Computed properties of TaNb3Sb4 (Pmm2)

TaNb3Sb4 was built from TaNb3P4 (Pmm2; itself made from NbP by substitution) by replacing P by Sb.

How was it computed?
The geometry is from PBEsol (Quantum ESPRESSO, 80 Ry cutoff) under symmetry constraints. Values from the machine-learned potential PET-MAD-S 1.6 follow a separate relaxation.

Computing times, on virtual CPUs of a shared server
Method | k-points | One run
PBEsol (Quantum ESPRESSO) | 6×6×2 | 3.8 min on 8 CPUs
MS2 (VASP) | 6×6×2 | not given
PET-MAD-S 1.6 | n/a | under 1 s on 1 CPU
One run is the wall time to compute the 8-atom cell from scratch, at fixed geometry with those k-points, plus any analysis of its bands, orbitals and charges, which differs between methods.

Where are the atoms?
The crystal is orthorhombic (Pmm2). Its primitive cell in extended XYZ format, in Å:
8
Lattice="3.6999 0 0 0 3.7087 0 0 0 12.0857" pbc="T T T"
Sb 0 0 0.974
Sb 1.85 0 3.998
Sb 1.85 1.854 7.022
Sb 0 1.854 10.043
Nb 0 0 6.06
Nb 1.85 1.854 0.028
Nb 1.85 0 9.089
Ta 0 1.854 3.038

Ta has 6 Sb at 2.77 to 2.79 Å; Nb has 6 Sb at 2.77 to 2.79 Å.

What is known of its stability?
At 0 K, PET-MAD-S 1.6 finds no imaginary vibration in a supercell of 32 atoms.

What does the calculation predict?
Property | PBEsol | PET-MAD-S 1.6
Formation energy (eV/atom) | −0.161 | −0.141
Volume per atom (Å³) | 20.73 | 21.40
Bulk modulus (GPa) | n/a | 116

It has no band gap in PBEsol.